Relaxed structures: Ge2SbScSe5

Biaxial strain was applied to a sheet of Ge2SbScSe5 in its plane. Positive strain is tensile. Only the atoms relaxed in the strained cells.

A sheet of Ge2SbScSe5, -2% biaxial strain in its plane, relaxed in PBEsol (GPAW):
9
Lattice="3.8421 0 0 -1.9211 3.3274 0 0 0 26.2286" pbc="T T F"
Se 0 2.218 6.506
Sc 0 0 7.834
Se 1.921 1.109 9.604
Ge 0 2.218 11.277
Se 0 0 12.886
Ge 1.921 1.109 14.553
Se 0 2.218 16.148
Sb 0 0 18.112
Se 1.921 1.109 19.714

A sheet of Ge2SbScSe5, -1% biaxial strain in its plane, relaxed in PBEsol (GPAW):
9
Lattice="3.8813 0 0 -1.9407 3.3613 0 0 0 26.2286" pbc="T T F"
Se 0 2.241 6.567
Sc 0 0 7.872
Se 1.941 1.12 9.63
Ge 0 2.241 11.293
Se 0 0 12.886
Ge 1.941 1.12 14.541
Se 0 2.241 16.123
Sb 0 0 18.069
Se 1.941 1.12 19.653

A sheet of Ge2SbScSe5, +1% biaxial strain in its plane, relaxed in PBEsol (GPAW):
9
Lattice="3.9597 0 0 -1.9799 3.4292 0 0 0 26.2286" pbc="T T F"
Se 0 2.286 6.691
Sc 0 0 7.947
Se 1.98 1.143 9.682
Ge 0 2.286 11.324
Se 0 0 12.888
Ge 1.98 1.143 14.516
Se 0 2.286 16.073
Sb 0 0 17.982
Se 1.98 1.143 19.53

A sheet of Ge2SbScSe5, +2% biaxial strain in its plane, relaxed in PBEsol (GPAW):
9
Lattice="3.9989 0 0 -1.9995 3.4632 0 0 0 26.2286" pbc="T T F"
Se 0 2.309 6.754
Sc 0 0 7.985
Se 1.999 1.154 9.708
Ge 0 2.309 11.34
Se 0 0 12.888
Ge 1.999 1.154 14.503
Se 0 2.309 16.047
Sb 0 0 17.94
Se 1.999 1.154 19.469
